Crystal record: ScTlS2O8 (P-3m1)

The starting structure is a calculated one from the Materials Cloud three-dimensional crystals database, as copied in the data set Massive Atomic Diversity.

Method
The geometry is from HSE06 (VASP, 520 eV cutoff) under symmetry constraints. Single-point runs followed with rSCAN (VASP). Values from r2SCAN (VASP) and the machine-learned potential MACE-MPA-0 follow a separate relaxation.

Computing times, on virtual CPUs of a shared Intel Xeon server
Method | k-points | One run
HSE06 (VASP) | 3×3×2 | 6 min on 8 CPUs
r2SCAN (VASP) | 6×6×3 | 3.4 min on 1 CPU
rSCAN (VASP) | 6×6×3 | 5.2 min on 1 CPU
MS0 (VASP) | 6×6×3 | 4.3 min on 1 CPU
DD-RSH-CAM (VASP) | 3×3×2 | 4.9 min on 8 CPUs
MACE-MPA-0 | n/a | under 1 s on 1 CPU
One run is the wall time to compute the 12-atom cell from scratch, at fixed geometry with those k-points, plus any analysis of its bands, orbitals and charges, which differs between methods. One run of DD-RSH-CAM (VASP) leaves out the run for its permittivity. Semilocal runs correct the energies, forces and stresses of HSE06 (VASP) for a coarse k-mesh, and a single run's time leaves them out.

A machine-learned potential finds that this structure, once disturbed, distorts and gains at least 6 meV per atom. Spin-orbit coupling is left out of the properties listed below, though the crystal holds Tl. The formation energy's elemental references include the S8 molecule. The HSE06 k-mesh is coarse, which can put its gap about 0.05 eV off.

Structure
The crystal is trigonal, P-3m1 (No. 164), with a = 5.251 Å, c = 8.258 Å. Its sites are O 2d (1/3, 2/3, 0.113), 6i (0.1821, 0.3643, 0.349); S 2d (1/3, 2/3, 0.287); Sc 1b (0, 0, 1/2); Tl 1a (0, 0, 0).

Properties
Band gap (eV): HSE06 gives 6.23, r2SCAN gives 4.77, rSCAN gives 4.79
Formation energy (eV/atom): HSE06 gives −2.040, r2SCAN gives −2.050, MACE-MPA-0 gives −2.034
Volume per atom (Å³): HSE06 gives 16.43, r2SCAN gives 15.80, MACE-MPA-0 gives 16.79

In HSE06 the gap is nearly direct; the conduction edge is mainly Sc d. The hybrid DD-RSH-CAM in the program VASP disagrees on the band gap, giving 8.58 eV.

Stability
At 0 K, MACE-MPA-0 finds it unstable, with imaginary vibration at the zone centre (down to 70i cm⁻¹).